Relaxed structures: Sn3STe2

A uniaxial stress strained Sn3STe2 along [0001]. Positive strain is tensile. Indices refer to the conventional cell of the ordered crystal (P-3m1). On the cubic axes of the simpler crystal in which S and Te aren't told apart, [0001] is of the type <111>. The atoms and the rest of the lattice relaxed, so that the only stress is the imposed one.

Sn3STe2 (P-3m1), -2% uniaxial strain along [0001], relaxed in PBEsol:
{"group": "P-3m1", "cell": {"a": 4.356, "c": 10.284}, "sites": [["S", "1a", 0, 0, 0], ["Sn", "1b", 0, 0, 0.5], ["Sn", "2d", "1/3", "2/3", 0.8592], ["Te", "2d", "1/3", "2/3", 0.3201]]}

Sn3STe2 (P-3m1), -1% uniaxial strain along [0001], relaxed in PBEsol:
{"group": "P-3m1", "cell": {"a": 4.342, "c": 10.389}, "sites": [["S", "1a", 0, 0, 0], ["Sn", "1b", 0, 0, 0.5], ["Sn", "2d", "1/3", "2/3", 0.8587], ["Te", "2d", "1/3", "2/3", 0.3203]]}

Sn3STe2 (P-3m1), +1% uniaxial strain along [0001], relaxed in PBEsol:
{"group": "P-3m1", "cell": {"a": 4.314, "c": 10.599}, "sites": [["S", "1a", 0, 0, 0], ["Sn", "1b", 0, 0, 0.5], ["Sn", "2d", "1/3", "2/3", 0.8578], ["Te", "2d", "1/3", "2/3", 0.3208]]}

Sn3STe2 (P-3m1), +2% uniaxial strain along [0001], relaxed in PBEsol:
{"group": "P-3m1", "cell": {"a": 4.3, "c": 10.703}, "sites": [["S", "1a", 0, 0, 0], ["Sn", "1b", 0, 0, 0.5], ["Sn", "2d", "1/3", "2/3", 0.8573], ["Te", "2d", "1/3", "2/3", 0.3209]]}

Sn3STe2 (P-3m1), +2% uniaxial strain along [0001], other dimensions held, relaxed in PBEsol:
{"group": "P-3m1", "cell": {"a": 4.328, "c": 10.703}, "sites": [["S", "1a", 0, 0, 0], ["Sn", "1b", 0, 0, 0.5], ["Sn", "2d", "1/3", "2/3", 0.8574], ["Te", "2d", "1/3", "2/3", 0.321]]}
